Relaxed structures: CsRbSnI6

In CsRbSnI6, every Sn atom was replaced by Ge, Zr, Hf or Pt. Each began in the structure of CsRbSnI6, and the atoms and the lattice relaxed within its symmetry.

CsRbGeI6 (F-43m), relaxed in PBE (GPAW):
{"group": "F-43m", "cell": {"a": 11.732}, "sites": [["Cs", "4c", 0.25, 0.25, 0.25], ["Ge", "4a", 0, 0, 0], ["I", "24f", 0, 0, 0.2383], ["Rb", "4d", 0.25, 0.25, 0.75]]}

CsRbZrI6 (F-43m), relaxed in PBE (GPAW):
{"group": "F-43m", "cell": {"a": 11.926}, "sites": [["Cs", "4c", 0.25, 0.25, 0.25], ["I", "24f", 0, 0, 0.2415], ["Rb", "4d", 0.25, 0.25, 0.75], ["Zr", "4a", 0, 0, 0]]}

CsRbHfI6 (F-43m), relaxed in PBE (GPAW):
{"group": "F-43m", "cell": {"a": 11.92}, "sites": [["Cs", "4c", 0.25, 0.25, 0.25], ["Hf", "4a", 0, 0, 0], ["I", "24f", 0, 0, 0.2403], ["Rb", "4d", 0.25, 0.25, 0.75]]}

CsRbPtI6 (F-43m), relaxed in PBE (GPAW):
{"group": "F-43m", "cell": {"a": 11.665}, "sites": [["Cs", "4c", 0.25, 0.25, 0.25], ["I", "24f", 0, 0, 0.233], ["Pt", "4a", 0, 0, 0], ["Rb", "4d", 0.25, 0.25, 0.75]]}

CsRbGeI6 (F-43m), held on the lattice of CsRbSnI6, relaxed in PBE (GPAW):
{"group": "F-43m", "cell": {"a": 11.961}, "sites": [["Cs", "4c", 0.25, 0.25, 0.25], ["Ge", "4a", 0, 0, 0], ["I", "24f", 0, 0, 0.2342], ["Rb", "4d", 0.25, 0.25, 0.75]]}
